Crystal record: Ca5Co17Ge6Si2 (Amm2)

The starting structure is that of Ca5Ni17Ge8 (Amm2), with Ni replaced by Co, and the Ge on one of its sites replaced by Si.

VASP relaxed the atoms and the lattice in PBE, with PBE PAW potentials (Si, Ca_pv, Co, Ge_d), a 520 eV cutoff, Gaussian smearing of 0.1 eV and 7×3×3 k-points along the computed cell's own vectors. The spins are collinear and spin–orbit coupling is left out, so no moment has an orbital part. An atom's moment is the part within a sphere round it, so the atoms' moments needn't add up to the cell's. In a test, such moments on V to Ni lay typically 0.2 to 0.4 μB from measured ordered moments.

Computing times, on virtual CPUs of a shared server
Method | k-points | Work | Runs | Total CPU time
PBE (VASP) | 7×3×3 | 1 cell of 30 atoms, relaxed | 5 | 15 h
A total includes any relaxation, mostly from another method's geometry, and further runs for band edges, spin states, other properties or references, whose cells and meshes can differ.

The PBE formation energy is against the pure elements, each relaxed by the same method, and has no fitted corrections. In a test on known compounds, such values lay typically 0.05 eV per atom from measured enthalpies, and over 0.18 in one case of ten. It doesn't show whether the crystal is stable against other compounds.

The crystal is orthorhombic (Amm2). Its 30-atom cell in POSCAR format:
Ca5Co17Ge6Si2
1.0
3.9855 0 0
0 12.7506 4.4616
0 -12.7506 4.4616
Si Ca Co Ge
2 5 17 6
Direct
0 0.5227 0.0345
0 0.0345 0.5227
0 0.1844 0.3924
0 0.3924 0.1844
0.5 0.8338 0.2188
0.5 0.2188 0.8338
0.5 0.7712 0.7712
0 0.605 0.9352
0 0.9352 0.605
0 0.3191 0.7287
0 0.7287 0.3191
0 0.5479 0.7167
0 0.7167 0.5479
0.5 0.9848 0.0966
0.5 0.0966 0.9848
0.5 0.693 0.9212
0.5 0.9212 0.693
0.5 0.4894 0.9184
0.5 0.9184 0.4894
0.5 0.165 0.5825
0.5 0.5825 0.165
0.5 0.4278 0.5252
0.5 0.5252 0.4278
0 0.0672 0.0672
0 0.8364 0.0044
0 0.0044 0.8364
0.5 0.41 0.6832
0.5 0.6832 0.41
0 0.5174 0.5174
0.5 0.2509 0.2509

Spin moments in μB, in the same order of atoms:
PBE: −0.02 −0.02 −0.03 −0.03 −0.08 −0.08 −0.04 1.18 1.18 1.32 1.32 −0.15 −0.15 0.88 0.88 0.81 0.81 0.93 0.93 1.08 1.08 −0.40 −0.40 1.27 −0.03 −0.03 −0.01 −0.01 0.01 −0.02

Property | Method and value
Net spin moment of the 30-atom cell | PBE gives 11.79 μB
Formation energy | PBE gives −0.231 eV/atom
Volume | PBE gives 15.12 Å³ per atom

In PBE the state given has antiparallel spins that don't cancel, and no gap or one of under 0.1 eV. Its spins started with sizes of 2.5 μB on Co. The crystal was relaxed from a start with parallel spins. No other order was tried, so the true one is left open. The relaxation kept the symmetry of the atoms and their starting spins. Any distortions of under 0.02 Å were then averaged out.